Computed properties of K2La2Zr3SnO12 (I4mm)

K2La2Zr3SnO12 was built from KScTi2O6 (P4/mmm; itself made from BaTiO3 by substitution) by replacing Sc by La, then replacing Ti by Sn, then replacing 75% of the Sn by Zr in an ordered pattern.

Method
Structure relaxed by PBE in a DFT program. Also run on that structure: the hybrid PBE0+D3(BJ)-ATM. Relaxed separately: the machine-learned potential SevenNet-0.

Computing times, on virtual CPUs of a shared Intel Xeon (Granite Rapids) server
Method | k-points | One run
PBE | 4×4×4 | 1.7 min on 1 CPU
r2SCAN+D3(BJ)-ATM | 4×4×4 | 70 s on 1 CPU
PBE0+D3(BJ)-ATM | 2×2×2 | 3 min on 1 CPU
SevenNet-0 | n/a | under 1 s on 1 CPU
One run is the wall time to compute the 20-atom cell from scratch, at fixed geometry with those k-points, plus any analysis of its bands, orbitals and charges, which differs between methods.

A machine-learned potential finds that this structure, once disturbed, distorts and gains at least 23 meV per atom.

Structure
data_K2La2Zr3SnO12
_symmetry_space_group_name_H-M 'I4mm'
_symmetry_Int_Tables_number 107
_cell_length_a 5.842
_cell_length_b 5.842
_cell_length_c 16.653
_cell_angle_alpha 90
_cell_angle_beta 90
_cell_angle_gamma 90
loop_
_atom_site_label
_atom_site_fract_x
_atom_site_fract_y
_atom_site_fract_z
O1 0 0 0.0006
O2 0 0 0.4989
O3 0.2503 0.2503 0.1424
O4 0 0 0.7503
O5 0 0 0.2511
O6 0.2493 0.2493 0.3598
K1 0 0.5 0.4965
La1 0 0.5 0.2498
Zr1 0 0 0.6226
Zr2 0 0 0.124
Zr3 0 0 0.876
Sn1 0 0 0.3752

Properties
Band gap (eV): PBE gives 3.13, PBE0+D3(BJ)-ATM gives 5.48
Formation energy (eV/atom): PBE gives −2.913, SevenNet-0 gives −2.925
Volume per atom (Å³): PBE gives 14.21, SevenNet-0 gives 14.40

In PBE the gap is direct in this ordered cell; the valence edge is mainly O p; the conduction edge is mainly Zr d and La f.

Stability
At 0 K, PBE finds it unstable, with imaginary vibration at the zone centre (down to 146i cm⁻¹).